Crystal record: MgZn4SSe4 (I-4m2)

MgZn4SSe4 was built from CdZn4SSe4 (I-4m2; itself made from CdZn4Se5 by substitution) by replacing Cd by Mg.

PBEsol: plane-wave DFT (VASP), gave the structure
G0W0@HSE06: many-body GW (VASP), at the PBEsol geometry
PET-OMat-S: machine-learned potential, relaxed for itself
r2SCAN: meta-GGA DFT (VASP), relaxed for itself

Computing times, on virtual CPUs of a shared Intel Xeon server
Method | k-points | One run
PBEsol (VASP) | 6×6×6 | 2.7 min on 1 CPU
r2SCAN (VASP) | 6×6×6 | 3 min on 6 CPUs
HSE06 (VASP) | 3×3×3 | 4.4 min on 8 CPUs
RS-DDH (VASP) | 3×3×3 | 2.9 min on 8 CPUs
G0W0@HSE06 (VASP) | 2×2×2 | 22 min on 16 CPUs
evGW0@r2SCAN (VASP) | 2×2×2 | 11 min on 16 CPUs
PET-OMat-S | n/a | under 1 s on 1 CPU
One run is the wall time to compute the 10-atom cell from scratch, at fixed geometry with those k-points, plus any analysis of its bands, orbitals and charges, which differs between methods. One run of RS-DDH (VASP) leaves out the run for its permittivity.

The G0W0@HSE06 gap is rough, as its basis and k-mesh aren't fully converged. The formation energy's elemental references include the S8 molecule.

data_MgZn4SSe4
_symmetry_space_group_name_H-M 'I-4m2'
_symmetry_Int_Tables_number 119
_cell_length_a 3.982
_cell_length_b 3.982
_cell_length_c 28.306
_cell_angle_alpha 90
_cell_angle_beta 90
_cell_angle_gamma 90
loop_
_atom_site_label
_atom_site_fract_x
_atom_site_fract_y
_atom_site_fract_z
S1 0 0.5 0.25
Zn1 0 0 0.1058
Zn2 0 0 0.2946
Se1 0.5 0 0.1556
Se2 0 0.5 0.0559
Mg1 0 0 0.5

Mg has 4 Se at 2.54 Å.

Property | PBEsol | G0W0@HSE06 | PET-OMat-S | r2SCAN
Band gap (eV) | 1.56 | 3.14 | n/a | 2.22
Formation energy (eV/atom) | −0.790 | n/a | −0.829 | −0.983
Volume per atom (Å³) | 22.44 | n/a | 23.53 | 22.71
Bulk modulus (GPa) | 64 | n/a | 55 | n/a
Harmonic-mean electron mass (m_e) | 0.123 | n/a | n/a | 0.156
Harmonic-mean hole mass (m_e) | 0.30 | n/a | n/a | 0.36

In PBEsol the gap is direct; the valence edge is mainly Se p; the conduction edge is mainly Zn s and Se s. The self-consistent evGW0@r2SCAN in the program VASP gives a band gap of 2.98 eV.

At 0 K, PBEsol finds no imaginary vibration at the zone centre.